Relaxed structures: WPdNi6

One point defect at a time was put into WPdNi6: Ni vacancy (next to 8 Ni and 4 Pd); Pd vacancy; W vacancy. The perfect cell has 32 atoms. Its lattice was held, and the atoms relaxed.

A neutral Ni vacancy (next to 8 Ni and 4 Pd) in WPdNi6 (P4/mmm), 32-atom cell, spin-polarized, relaxed in r2SCAN:
{"group": "I4/mmm", "cell": {"a": 7.195, "c": 14.355}, "sites": [["Ni", "2a", 0, 0, 0], ["Ni", "4c", 0, 0.5, 0], ["Ni", "4d", 0, 0.5, 0.25], ["Ni", "4e", 0, 0, 0.2501], ["Ni", "16n", 0, 0.2503, 0.1282], ["Ni", "16n", 0, 0.2521, 0.369], ["Pd", "8h", 0.2414, 0.2414, 0.5], ["W", "8f", 0.25, 0.25, 0.25]]}

A neutral Ni vacancy (next to 8 Ni and 4 Pd) in WPdNi6 (P4/mmm), 32-atom cell, spin-polarized, relaxed in PBEsol:
{"group": "I4/mmm", "cell": {"a": 7.175, "c": 14.3}, "sites": [["Ni", "2a", 0, 0, 0], ["Ni", "4c", 0, 0.5, 0], ["Ni", "4d", 0, 0.5, 0.25], ["Ni", "4e", 0, 0, 0.2501], ["Ni", "16n", 0, 0.2498, 0.1276], ["Ni", "16n", 0, 0.252, 0.3695], ["Pd", "8h", 0.2413, 0.2413, 0.5], ["W", "8f", 0.25, 0.25, 0.25]]}

A neutral Pd vacancy in WPdNi6 (P4/mmm), 32-atom cell, spin-polarized, relaxed in r2SCAN:
{"group": "I4/mmm", "cell": {"a": 7.195, "c": 14.355}, "sites": [["Ni", "8f", 0.25, 0.25, 0.25], ["Ni", "8h", 0.2449, 0.2449, 0], ["Ni", "16n", 0, 0.245, 0.1265], ["Ni", "16n", 0, 0.2521, 0.3706], ["Pd", "2b", 0, 0, 0.5], ["Pd", "4c", 0, 0.5, 0], ["W", "4d", 0, 0.5, 0.25], ["W", "4e", 0, 0, 0.2498]]}

A neutral Pd vacancy in WPdNi6 (P4/mmm), 32-atom cell, spin-polarized, relaxed in PBEsol:
{"group": "I4/mmm", "cell": {"a": 7.175, "c": 14.3}, "sites": [["Ni", "8f", 0.25, 0.25, 0.25], ["Ni", "8h", 0.2465, 0.2465, 0], ["Ni", "16n", 0, 0.2453, 0.1261], ["Ni", "16n", 0, 0.2518, 0.3711], ["Pd", "2b", 0, 0, 0.5], ["Pd", "4c", 0, 0.5, 0], ["W", "4d", 0, 0.5, 0.25], ["W", "4e", 0, 0, 0.2494]]}

A neutral W vacancy in WPdNi6 (P4/mmm), 32-atom cell, spin-polarized, relaxed in r2SCAN:
{"group": "I4/mmm", "cell": {"a": 7.195, "c": 14.355}, "sites": [["Ni", "8f", 0.25, 0.25, 0.25], ["Ni", "8h", 0.2475, 0.2475, 0], ["Ni", "16n", 0, 0.2436, 0.1187], ["Ni", "16n", 0, 0.2514, 0.3787], ["Pd", "4d", 0, 0.5, 0.25], ["Pd", "4e", 0, 0, 0.2493], ["W", "2b", 0, 0, 0.5], ["W", "4c", 0, 0.5, 0]]}

A neutral W vacancy in WPdNi6 (P4/mmm), 32-atom cell, spin-polarized, relaxed in PBEsol:
{"group": "I4/mmm", "cell": {"a": 7.175, "c": 14.3}, "sites": [["Ni", "8f", 0.25, 0.25, 0.25], ["Ni", "8h", 0.2486, 0.2486, 0], ["Ni", "16n", 0, 0.2453, 0.1184], ["Ni", "16n", 0, 0.2506, 0.3782], ["Pd", "4d", 0, 0.5, 0.25], ["Pd", "4e", 0, 0, 0.2485], ["W", "2b", 0, 0, 0.5], ["W", "4c", 0, 0.5, 0]]}
